Monoclinic Eu4Pt from first principles

This crystal was derived from Ba4Pt (P2/m) by replacing Ba by Eu.

PBEsol: plane-wave DFT (our DFT code), gave the structure
HSE06: hybrid DFT (our DFT code), relaxed for itself
AM05+U: plane-wave DFT (VASP; U = 6 eV on Eu f), at the PBEsol geometry

Computing times, on virtual CPUs of a shared Intel Xeon server
Method | k-points | One run
PBEsol (our DFT code) | 5×8×5 | 2.2 min on 2 CPUs
AM05+U (VASP) | 5×8×5 | not given
HSE06 (our DFT code) | 4×7×4 | 2.1 min on 8 CPUs
One run is the wall time to compute the 5-atom cell from scratch, at fixed geometry with those k-points, plus any analysis of its bands, orbitals and charges, which differs between methods.

PBEsol: Without U the 4f levels lie too near the Fermi level. HSE06: An open 4f shell can settle in one of several states, which need not be the lowest. AM05+U: An open 4f shell can settle in one of several states. HSE06 tends to make a metal's bands too wide and its moments too large, so a GGA is often nearer to measurement. Bulk Eu4Pt was computed with parallel spins. At its relaxed geometry under PBEsol, the lower of two antiparallel starts ends within 15 meV per magnetic atom, so the true order is left open.

The crystal is monoclinic (P2/m). Its primitive cell in extended XYZ format, in Å:
5
Lattice="6.4656 0 -0.0945 0 4.0974 0 -0.143 0 6.6987" pbc="T T T"
Eu 1.552 0 4.433
Eu 4.771 0 2.171
Eu 1.591 2.049 1.163
Eu 4.732 2.049 5.441
Pt 0 0 0

Property | Method and value
Formation energy (eV/atom) | PBEsol gives −0.435, HSE06 gives −0.480
Spin moment per atom (μB) | PBEsol gives 5.76, HSE06 gives 5.77, AM05+U gives 5.80
Volume per atom (Å³) | PBEsol gives 35.48, HSE06 gives 43.22
Bulk modulus (GPa) | PBEsol gives 20

It has no band gap in PBEsol, and the states at the Fermi level are mainly Eu f. It has none in HSE06 either. r2SCAN in our DFT code has no result, as it relaxes the crystal to another structure. The hybrid HISS in our DFT code has no result, as it relaxes the crystal to another structure.

At 0 K, PBEsol finds no imaginary vibration at the zone centre.